Relaxed structures: PbB2GeO6

Biaxial strain was applied to PbB2GeO6 in the (0001) plane. Positive strain is tensile. Indices refer to the conventional cell of the ordered crystal (R-3). The atoms and the rest of the lattice relaxed, so that the only stress is the imposed one.

PbB2GeO6 (R-3), -0.5% biaxial strain in the (0001) plane, relaxed in PBE (GPAW):
{"group": "R-3", "cell": {"a": 4.822, "c": 16.964}, "sites": [["B", "6c", 0, 0, 0.272], ["Ge", "3a", 0, 0, 0], ["O", "18f", 0.0217, 0.4141, 0.3996], ["Pb", "3b", 0, 0, 0.5]]}

PbB2GeO6 (R-3), -1% biaxial strain in the (0001) plane, relaxed in PBE (GPAW):
{"group": "R-3", "cell": {"a": 4.797, "c": 17.07}, "sites": [["B", "6c", 0, 0, 0.2722], ["Ge", "3a", 0, 0, 0], ["O", "18f", 0.0214, 0.61, 0.3993], ["Pb", "3b", 0, 0, 0.5]]}

PbB2GeO6 (R-3), -1.5% biaxial strain in the (0001) plane, relaxed in PBE (GPAW):
{"group": "R-3", "cell": {"a": 4.773, "c": 17.177}, "sites": [["B", "6c", 0, 0, 0.2724], ["Ge", "3a", 0, 0, 0], ["O", "18f", 0.021, 0.6124, 0.399], ["Pb", "3b", 0, 0, 0.5]]}

PbB2GeO6 (R-3), -1.5% biaxial strain in the (0001) plane, other dimensions held, relaxed in PBE (GPAW):
{"group": "R-3", "cell": {"a": 4.773, "c": 16.858}, "sites": [["B", "6c", 0, 0, 0.2717], ["Ge", "3a", 0, 0, 0], ["O", "18f", 0.0208, 0.6104, 0.3998], ["Pb", "3b", 0, 0, 0.5]]}
